Relaxed structures: Sn3Sb2As

One point defect at a time was put into Sn3Sb2As: Sn-on-As antisite; Sn vacancy (next to 1 As and 5 Sb); Sb vacancy. The perfect cell has 30 atoms. Its lattice was held, and the atoms relaxed.

Sn3Sb2As (I4/mmm), relaxed in PBEsol:
{"group": "I4/mmm", "cell": {"a": 4.225, "c": 17.903}, "sites": [["As", "2b", 0, 0, 0.5], ["Sb", "4e", 0, 0, 0.1689], ["Sn", "2a", 0, 0, 0], ["Sn", "4e", 0, 0, 0.343]]}

A neutral Sn-on-As antisite in Sn3Sb2As (I4/mmm), 30-atom cell, relaxed in r2SCAN:
{"group": "I4/m", "cell": {"a": 9.529, "c": 18.015}, "sites": [["As", "8h", 0.0893, 0.6971, 0], ["Sb", "4e", 0, 0, 0.1668], ["Sb", "16i", 0.1004, 0.6999, 0.3319], ["Sn", "2a", 0, 0, 0], ["Sn", "2b", 0, 0, 0.5], ["Sn", "4e", 0, 0, 0.3348], ["Sn", "8h", 0.0906, 0.6849, 0.5], ["Sn", "16i", 0.1003, 0.6991, 0.1589]]}

A neutral Sn-on-As antisite in Sn3Sb2As (I4/mmm), 30-atom cell, relaxed in PBEsol:
{"group": "I4/m", "cell": {"a": 9.448, "c": 17.903}, "sites": [["As", "8h", 0.0953, 0.6993, 0], ["Sb", "4e", 0, 0, 0.1674], ["Sb", "16i", 0.1004, 0.6994, 0.331], ["Sn", "2a", 0, 0, 0], ["Sn", "2b", 0, 0, 0.5], ["Sn", "4e", 0, 0, 0.3347], ["Sn", "8h", 0.0973, 0.6862, 0.5], ["Sn", "16i", 0.1007, 0.6991, 0.1582]]}

A neutral Sn vacancy (next to 1 As and 5 Sb) in Sn3Sb2As (I4/mmm), 30-atom cell, relaxed in r2SCAN:
{"group": "I4", "cell": {"a": 9.529, "c": 18.015}, "sites": [["As", "2a", 0, 0, 0.6945], ["As", "8c", 0.1081, 0.7051, 0.2], ["Sb", "2a", 0, 0, 0.0345], ["Sb", "2a", 0, 0, 0.3635], ["Sb", "8c", 0.0996, 0.7066, 0.8667], ["Sb", "8c", 0.1015, 0.6999, 0.5318], ["Sn", "2a", 0, 0, 0.1976], ["Sn", "2a", 0, 0, 0.5456], ["Sn", "8c", 0.0864, 0.6917, 0.3584], ["Sn", "8c", 0.0997, 0.6999, 0.0433], ["Sn", "8c", 0.103, 0.7122, 0.7015]]}

A neutral Sn vacancy (next to 1 As and 5 Sb) in Sn3Sb2As (I4/mmm), 30-atom cell, relaxed in PBEsol:
{"group": "I4", "cell": {"a": 9.448, "c": 17.903}, "sites": [["As", "2a", 0, 0, 0.6968], ["As", "8c", 0.1033, 0.7006, 0.2002], ["Sb", "2a", 0, 0, 0.0281], ["Sb", "2a", 0, 0, 0.3641], ["Sb", "8c", 0.0986, 0.7221, 0.8678], ["Sb", "8c", 0.101, 0.7004, 0.5306], ["Sn", "2a", 0, 0, 0.1959], ["Sn", "2a", 0, 0, 0.5471], ["Sn", "8c", 0.0794, 0.6894, 0.3587], ["Sn", "8c", 0.0993, 0.6994, 0.0438], ["Sn", "8c", 0.1002, 0.7057, 0.7014]]}

A neutral Sb vacancy in Sn3Sb2As (I4/mmm), 30-atom cell, relaxed in r2SCAN:
{"group": "I4", "cell": {"a": 9.529, "c": 18.015}, "sites": [["As", "2a", 0, 0, 0.6979], ["As", "8c", 0.1004, 0.6977, 0.2013], ["Sb", "2a", 0, 0, 0.3626], ["Sb", "8c", 0.0937, 0.6973, 0.5329], ["Sb", "8c", 0.101, 0.704, 0.8695], ["Sn", "2a", 0, 0, 0.1961], ["Sn", "2a", 0, 0, 0.5365], ["Sn", "2a", 0, 0, 0.8471], ["Sn", "8c", 0.1002, 0.6991, 0.359], ["Sn", "8c", 0.1005, 0.7002, 0.7004], ["Sn", "8c", 0.1016, 0.6986, 0.0441]]}

A neutral Sb vacancy in Sn3Sb2As (I4/mmm), 30-atom cell, relaxed in PBEsol:
{"group": "I4", "cell": {"a": 9.448, "c": 17.903}, "sites": [["As", "2a", 0, 0, 0.6955], ["As", "8c", 0.1004, 0.6976, 0.202], ["Sb", "2a", 0, 0, 0.3627], ["Sb", "8c", 0.0846, 0.6925, 0.5326], ["Sb", "8c", 0.1007, 0.7047, 0.871], ["Sn", "2a", 0, 0, 0.1925], ["Sn", "2a", 0, 0, 0.5341], ["Sn", "2a", 0, 0, 0.8457], ["Sn", "8c", 0.0994, 0.6993, 0.359], ["Sn", "8c", 0.1001, 0.7008, 0.7003], ["Sn", "8c", 0.1018, 0.7178, 0.0445]]}
